Relaxed structures: Rb5CuO2Te

In Rb5CuO2Te, a fraction x of the Cu atoms was replaced by Au. Every composition used one cell of 18 atoms with 2 of these sites, and the atoms and the lattice relaxed.

Rb5CuO2Te (P4/mmm), relaxed in BEEF-vdW (VASP):
{"group": "P4/mmm", "cell": {"a": 5.785, "c": 9.441}, "sites": [["Cu", "1b", 0, 0, 0.5], ["O", "2g", 0, 0, 0.3058], ["Rb", "1a", 0, 0, 0], ["Rb", "4i", 0, 0.5, 0.2704], ["Te", "1c", 0.5, 0.5, 0]]}

Rb5CuO2Te (P4/mmm), relaxed in PBEsol+D3(BJ) (GPAW):
{"group": "P4/mmm", "cell": {"a": 5.505, "c": 9.037}, "sites": [["Cu", "1b", 0, 0, 0.5], ["O", "2g", 0, 0, 0.3017], ["Rb", "1a", 0, 0, 0], ["Rb", "4i", 0, 0.5, 0.2692], ["Te", "1c", 0.5, 0.5, 0]]}

Rb5CuO2Te (P4/mmm), relaxed in SCAN (VASP):
{"group": "P4/mmm", "cell": {"a": 5.651, "c": 9.197}, "sites": [["Cu", "1b", 0, 0, 0.5], ["O", "2g", 0, 0, 0.3056], ["Rb", "1a", 0, 0, 0], ["Rb", "4i", 0, 0.5, 0.2701], ["Te", "1c", 0.5, 0.5, 0]]}

Rb10CuAuO4Te2 (I4/mmm), relaxed in PBEsol (VASP):
{"group": "I4/mmm", "cell": {"a": 7.946, "c": 18.567}, "sites": [["Au", "2a", 0, 0, 0], ["Cu", "2b", 0, 0, 0.5], ["O", "4e", 0, 0, 0.1074], ["O", "4e", 0, 0, 0.4034], ["Rb", "4e", 0, 0, 0.2521], ["Rb", "16m", 0.2491, 0.2491, 0.3831], ["Te", "4d", 0, 0.5, 0.25]]}

Rb10CuAuO4Te2 (I4/mmm), relaxed in BEEF-vdW (VASP):
{"group": "I4/mmm", "cell": {"a": 8.186, "c": 19.174}, "sites": [["Au", "2a", 0, 0, 0], ["Cu", "2b", 0, 0, 0.5], ["O", "4e", 0, 0, 0.1064], ["O", "4e", 0, 0, 0.4042], ["Rb", "4e", 0, 0, 0.2516], ["Rb", "16m", 0.2491, 0.2491, 0.3838], ["Te", "4d", 0, 0.5, 0.25]]}

Rb10CuAuO4Te2 (I4/mmm), relaxed in PBEsol+D3(BJ) (GPAW):
{"group": "I4/mmm", "cell": {"a": 7.788, "c": 18.393}, "sites": [["Au", "2a", 0, 0, 0], ["Cu", "2b", 0, 0, 0.5], ["O", "4e", 0, 0, 0.1091], ["O", "4e", 0, 0, 0.4024], ["Rb", "4e", 0, 0, 0.2528], ["Rb", "16m", 0.2491, 0.2491, 0.3831], ["Te", "4d", 0, 0.5, 0.25]]}

Rb10CuAuO4Te2 (I4/mmm), relaxed in SCAN (VASP):
{"group": "I4/mmm", "cell": {"a": 8.001, "c": 18.64}, "sites": [["Au", "2a", 0, 0, 0], ["Cu", "2b", 0, 0, 0.5], ["O", "4e", 0, 0, 0.1065], ["O", "4e", 0, 0, 0.4039], ["Rb", "4e", 0, 0, 0.2522], ["Rb", "16m", 0.2492, 0.2492, 0.3838], ["Te", "4d", 0, 0.5, 0.25]]}

Rb5AuO2Te (P4/mmm), relaxed in r2SCAN (VASP):
{"group": "P4/mmm", "cell": {"a": 5.674, "c": 9.516}, "sites": [["Au", "1b", 0, 0, 0.5], ["O", "2g", 0, 0, 0.2889], ["Rb", "1a", 0, 0, 0], ["Rb", "4i", 0, 0.5, 0.2643], ["Te", "1c", 0.5, 0.5, 0]]}

Rb5AuO2Te (P4/mmm), relaxed in SCAN (VASP):
{"group": "P4/mmm", "cell": {"a": 5.663, "c": 9.449}, "sites": [["Au", "1b", 0, 0, 0.5], ["O", "2g", 0, 0, 0.2896], ["Rb", "1a", 0, 0, 0], ["Rb", "4i", 0, 0.5, 0.2653], ["Te", "1c", 0.5, 0.5, 0]]}
